Trigonal Au2Bi2PNCl2 from first principles

This crystal was built from AuInPCl (R3m; itself made from HgTe by substitution) by replacing In by Bi, then making a 1 + 1 superlattice of P and N (0001) planes (on the ordered crystal's own axes).

Method
Structure relaxed by rVV10 in our DFT code.

Computing times, on virtual CPUs of a shared Intel Xeon (Granite Rapids) server
Method | k-points | One run
rVV10 (our DFT code) | 11×11×11 | 4.1 min on 2 CPUs
rSCAN (VASP) | 11×11×11 | not given
One run is the wall time to compute the 8-atom cell from scratch, at fixed geometry with those k-points, plus any analysis of its bands, orbitals and charges, which differs between methods.

A machine-learned potential finds that this structure, once disturbed, distorts and gains at least 169 meV per atom. The density of states is a broadened average over interpolated bands, and can be 20% or more from the value at the Fermi level itself. The formation energy's elemental references include orthorhombic P. The geometry comes from the rVV10 functional, which tends to make lattice constants too large, by up to about 3%.

Structure
The crystal is trigonal (R3m). Its primitive cell in POSCAR format:
Au2Bi2PNCl2
1.0
4.003 0 0
-2.0015 3.4667 0
-2.0015 1.1556 14.357
N P Cl Bi Au
1 1 2 2 2
Direct
0.071 0.929 0.2129
0.5783 0.4217 0.7349
0.7971 0.2029 0.3913
0.311 0.689 0.9329
0.0205 0.9795 0.0615
0.5117 0.4883 0.535
0.7358 0.2642 0.2073
0.2247 0.7753 0.6742

Stability
In rVV10 it is unstable against its elements.

Properties
Property | rVV10
Formation energy (eV/atom) | 0.158
Volume per atom (Å³) | 24.90
Density of states within 0.4 eV of E_F (states/eV per atom) | 0.37

It has no band gap in rVV10.